Relaxed structures: MoCo

Biaxial strain was applied to MoCo in the (001) plane. Positive strain is tensile. The atoms and the rest of the lattice relaxed, so that the only stress is the imposed one.

MoCo (P4/mmm), relaxed in r2SCAN (our DFT code):
{"group": "P4/mmm", "cell": {"a": 2.625, "c": 3.677}, "sites": [["Co", "1d", 0.5, 0.5, 0.5], ["Mo", "1a", 0, 0, 0]]}

MoCo (P4/mmm), relaxed in LDA (our DFT code):
{"group": "P4/mmm", "cell": {"a": 2.597, "c": 3.623}, "sites": [["Co", "1d", 0.5, 0.5, 0.5], ["Mo", "1a", 0, 0, 0]]}

MoCo (P4/mmm), relaxed in BEEF-vdW (VASP):
{"group": "P4/mmm", "cell": {"a": 2.651, "c": 3.709}, "sites": [["Co", "1d", 0.5, 0.5, 0.5], ["Mo", "1a", 0, 0, 0]]}

MoCo (P4/mmm), relaxed in TPSS (VASP):
{"group": "P4/mmm", "cell": {"a": 2.634, "c": 3.672}, "sites": [["Co", "1d", 0.5, 0.5, 0.5], ["Mo", "1a", 0, 0, 0]]}

MoCo (P4/mmm), relaxed in HSE06 (our DFT code):
{"group": "P4/mmm", "cell": {"a": 2.603, "c": 3.669}, "sites": [["Co", "1d", 0.5, 0.5, 0.5], ["Mo", "1a", 0, 0, 0]]}

MoCo (P4/mmm), -2% biaxial strain in the (001) plane, relaxed in r2SCAN (our DFT code):
{"group": "P4/mmm", "cell": {"a": 2.573, "c": 3.739}, "sites": [["Co", "1d", 0.5, 0.5, 0.5], ["Mo", "1a", 0, 0, 0]]}

MoCo (P4/mmm), -2% biaxial strain in the (001) plane, relaxed in PBEsol (VASP):
{"group": "P4/mmm", "cell": {"a": 2.563, "c": 3.717}, "sites": [["Co", "1d", 0.5, 0.5, 0.5], ["Mo", "1a", 0, 0, 0]]}

MoCo (P4/mmm), -2% biaxial strain in the (001) plane, relaxed in LDA (our DFT code):
{"group": "P4/mmm", "cell": {"a": 2.545, "c": 3.689}, "sites": [["Co", "1d", 0.5, 0.5, 0.5], ["Mo", "1a", 0, 0, 0]]}

MoCo (P4/mmm), -2% biaxial strain in the (001) plane, relaxed in BEEF-vdW (VASP):
{"group": "P4/mmm", "cell": {"a": 2.598, "c": 3.775}, "sites": [["Co", "1d", 0.5, 0.5, 0.5], ["Mo", "1a", 0, 0, 0]]}

MoCo (P4/mmm), -2% biaxial strain in the (001) plane, relaxed in TPSS (VASP):
{"group": "P4/mmm", "cell": {"a": 2.581, "c": 3.737}, "sites": [["Co", "1d", 0.5, 0.5, 0.5], ["Mo", "1a", 0, 0, 0]]}

MoCo (P4/mmm), -2% biaxial strain in the (001) plane, relaxed in HSE06 (our DFT code):
{"group": "P4/mmm", "cell": {"a": 2.551, "c": 3.72}, "sites": [["Co", "1d", 0.5, 0.5, 0.5], ["Mo", "1a", 0, 0, 0]]}

MoCo (P4/mmm), -1% biaxial strain in the (001) plane, relaxed in r2SCAN (our DFT code):
{"group": "P4/mmm", "cell": {"a": 2.599, "c": 3.707}, "sites": [["Co", "1d", 0.5, 0.5, 0.5], ["Mo", "1a", 0, 0, 0]]}

MoCo (P4/mmm), -1% biaxial strain in the (001) plane, relaxed in PBEsol (VASP):
{"group": "P4/mmm", "cell": {"a": 2.59, "c": 3.684}, "sites": [["Co", "1d", 0.5, 0.5, 0.5], ["Mo", "1a", 0, 0, 0]]}

MoCo (P4/mmm), -1% biaxial strain in the (001) plane, relaxed in LDA (our DFT code):
{"group": "P4/mmm", "cell": {"a": 2.571, "c": 3.656}, "sites": [["Co", "1d", 0.5, 0.5, 0.5], ["Mo", "1a", 0, 0, 0]]}

MoCo (P4/mmm), -1% biaxial strain in the (001) plane, relaxed in BEEF-vdW (VASP):
{"group": "P4/mmm", "cell": {"a": 2.625, "c": 3.741}, "sites": [["Co", "1d", 0.5, 0.5, 0.5], ["Mo", "1a", 0, 0, 0]]}

MoCo (P4/mmm), -1% biaxial strain in the (001) plane, relaxed in TPSS (VASP):
{"group": "P4/mmm", "cell": {"a": 2.607, "c": 3.703}, "sites": [["Co", "1d", 0.5, 0.5, 0.5], ["Mo", "1a", 0, 0, 0]]}

MoCo (P4/mmm), -1% biaxial strain in the (001) plane, relaxed in HSE06 (our DFT code):
{"group": "P4/mmm", "cell": {"a": 2.577, "c": 3.694}, "sites": [["Co", "1d", 0.5, 0.5, 0.5], ["Mo", "1a", 0, 0, 0]]}

MoCo (P4/mmm), +1% biaxial strain in the (001) plane, relaxed in r2SCAN (our DFT code):
{"group": "P4/mmm", "cell": {"a": 2.651, "c": 3.646}, "sites": [["Co", "1d", 0.5, 0.5, 0.5], ["Mo", "1a", 0, 0, 0]]}

MoCo (P4/mmm), +1% biaxial strain in the (001) plane, relaxed in PBEsol (VASP):
{"group": "P4/mmm", "cell": {"a": 2.642, "c": 3.62}, "sites": [["Co", "1d", 0.5, 0.5, 0.5], ["Mo", "1a", 0, 0, 0]]}

MoCo (P4/mmm), +1% biaxial strain in the (001) plane, relaxed in LDA (our DFT code):
{"group": "P4/mmm", "cell": {"a": 2.623, "c": 3.593}, "sites": [["Co", "1d", 0.5, 0.5, 0.5], ["Mo", "1a", 0, 0, 0]]}

MoCo (P4/mmm), +1% biaxial strain in the (001) plane, relaxed in BEEF-vdW (VASP):
{"group": "P4/mmm", "cell": {"a": 2.678, "c": 3.677}, "sites": [["Co", "1d", 0.5, 0.5, 0.5], ["Mo", "1a", 0, 0, 0]]}

MoCo (P4/mmm), +1% biaxial strain in the (001) plane, relaxed in TPSS (VASP):
{"group": "P4/mmm", "cell": {"a": 2.66, "c": 3.641}, "sites": [["Co", "1d", 0.5, 0.5, 0.5], ["Mo", "1a", 0, 0, 0]]}

MoCo (P4/mmm), +1% biaxial strain in the (001) plane, relaxed in HSE06 (our DFT code):
{"group": "P4/mmm", "cell": {"a": 2.629, "c": 3.646}, "sites": [["Co", "1d", 0.5, 0.5, 0.5], ["Mo", "1a", 0, 0, 0]]}

MoCo (P4/mmm), +2% biaxial strain in the (001) plane, relaxed in r2SCAN (our DFT code):
{"group": "P4/mmm", "cell": {"a": 2.678, "c": 3.616}, "sites": [["Co", "1d", 0.5, 0.5, 0.5], ["Mo", "1a", 0, 0, 0]]}

MoCo (P4/mmm), +2% biaxial strain in the (001) plane, relaxed in PBEsol (VASP):
{"group": "P4/mmm", "cell": {"a": 2.668, "c": 3.588}, "sites": [["Co", "1d", 0.5, 0.5, 0.5], ["Mo", "1a", 0, 0, 0]]}

MoCo (P4/mmm), +2% biaxial strain in the (001) plane, relaxed in LDA (our DFT code):
{"group": "P4/mmm", "cell": {"a": 2.649, "c": 3.562}, "sites": [["Co", "1d", 0.5, 0.5, 0.5], ["Mo", "1a", 0, 0, 0]]}

MoCo (P4/mmm), +2% biaxial strain in the (001) plane, relaxed in BEEF-vdW (VASP):
{"group": "P4/mmm", "cell": {"a": 2.704, "c": 3.645}, "sites": [["Co", "1d", 0.5, 0.5, 0.5], ["Mo", "1a", 0, 0, 0]]}

MoCo (P4/mmm), +2% biaxial strain in the (001) plane, relaxed in TPSS (VASP):
{"group": "P4/mmm", "cell": {"a": 2.686, "c": 3.609}, "sites": [["Co", "1d", 0.5, 0.5, 0.5], ["Mo", "1a", 0, 0, 0]]}

MoCo (P4/mmm), +2% biaxial strain in the (001) plane, relaxed in HSE06 (our DFT code):
{"group": "P4/mmm", "cell": {"a": 2.655, "c": 3.624}, "sites": [["Co", "1d", 0.5, 0.5, 0.5], ["Mo", "1a", 0, 0, 0]]}

MoCo (P4/mmm), +2% biaxial strain in the (001) plane, other dimensions held, relaxed in r2SCAN (our DFT code):
{"group": "P4/mmm", "cell": {"a": 2.678, "c": 3.677}, "sites": [["Co", "1d", 0.5, 0.5, 0.5], ["Mo", "1a", 0, 0, 0]]}

MoCo (P4/mmm), +2% biaxial strain in the (001) plane, other dimensions held, relaxed in PBEsol (VASP):
{"group": "P4/mmm", "cell": {"a": 2.668, "c": 3.651}, "sites": [["Co", "1d", 0.5, 0.5, 0.5], ["Mo", "1a", 0, 0, 0]]}

MoCo (P4/mmm), +2% biaxial strain in the (001) plane, other dimensions held, relaxed in LDA (our DFT code):
{"group": "P4/mmm", "cell": {"a": 2.649, "c": 3.623}, "sites": [["Co", "1d", 0.5, 0.5, 0.5], ["Mo", "1a", 0, 0, 0]]}

MoCo (P4/mmm), +2% biaxial strain in the (001) plane, other dimensions held, relaxed in BEEF-vdW (VASP):
{"group": "P4/mmm", "cell": {"a": 2.704, "c": 3.709}, "sites": [["Co", "1d", 0.5, 0.5, 0.5], ["Mo", "1a", 0, 0, 0]]}

MoCo (P4/mmm), +2% biaxial strain in the (001) plane, other dimensions held, relaxed in TPSS (VASP):
{"group": "P4/mmm", "cell": {"a": 2.686, "c": 3.672}, "sites": [["Co", "1d", 0.5, 0.5, 0.5], ["Mo", "1a", 0, 0, 0]]}

MoCo (P4/mmm), +2% biaxial strain in the (001) plane, other dimensions held, relaxed in HSE06 (our DFT code):
{"group": "P4/mmm", "cell": {"a": 2.655, "c": 3.669}, "sites": [["Co", "1d", 0.5, 0.5, 0.5], ["Mo", "1a", 0, 0, 0]]}
